Crystal record: Sc3Au2Ga4 (C2/m)

The starting structure is a calculated one from the Alexandria database (agm003332852).

Our DFT code relaxed the cell in r2SCAN, with our DFT code's soft PAW datasets, plane waves to 500 eV, Gaussian smearing of 0.1 eV. That geometry also served for the hybrid HSE06 (our DFT code). A copy was also relaxed with PBEsol (our DFT code) and the machine-learned potential PET-MAD-S 1.6.

Computing times, on virtual CPUs of a shared AMD EPYC server
Method | k-points | One run
r2SCAN (our DFT code) | 8×8×4 | 83 s on 1 CPU
r2SCAN (VASP) | 8×8×4 | not given
PBEsol (our DFT code) | 8×8×4 | 55 s on 1 CPU
r2SCAN+SOC (our DFT code) | 8×8×4 | 1.7 min on 2 CPUs
HSE06 (our DFT code) | 8×8×4 | 48 s on 8 CPUs
HSE12s (our DFT code) | 8×8×4 | 80 s on 8 CPUs
PET-MAD-S 1.6 | n/a | under 1 s on 1 CPU
One run is the wall time to compute the 9-atom cell from scratch, at fixed geometry with those k-points, plus any analysis of its bands, orbitals and charges, which differs between methods.

HSE06 tends to make a metal's bands too wide and its moments too large, so a GGA is often nearer to measurement. The density of states is a broadened average over interpolated bands, and can be 20% or more from the value at the Fermi level itself.

{"space_group": "C2/m (No. 12)", "abc_angstrom": [10.122, 4.374, 8.155], "angles": [90, 115.06, 90], "sites": [["Sc", "2a", 0, 0, 0], ["Sc", "4i", 0.3289, 0, 0.3416], ["Ga", "4i", 0.0287, 0, 0.3654], ["Ga", "4i", 0.7456, 0, 0.0771], ["Au", "4i", 0.6067, 0, 0.2735]]}

Property | Method and value
Formation energy (eV/atom) | r2SCAN gives −0.755, PBEsol gives −0.732, PET-MAD-S 1.6 gives −0.763
Volume per atom (Å³) | r2SCAN gives 18.17, PBEsol gives 17.71, PET-MAD-S 1.6 gives 18.28
Bulk modulus (GPa) | PBEsol gives 102, PET-MAD-S 1.6 gives 93
Density of states at E_F (states/eV per atom) | r2SCAN gives 0.47, HSE06 gives 0.35, PBEsol gives 0.54
Shear modulus (GPa) | PBEsol gives 54, PET-MAD-S 1.6 gives 52
Debye temperature from elasticity (K) | PBEsol gives 323, PET-MAD-S 1.6 gives 317
Highest phonon at Γ (cm⁻¹) | PBEsol gives 248, PET-MAD-S 1.6 gives 237

It has no band gap in r2SCAN, and the states at the Fermi level are mainly Sc d. It has none in HSE06 or HSE12s either.

At 0 K, PBEsol finds no imaginary vibration at the zone centre.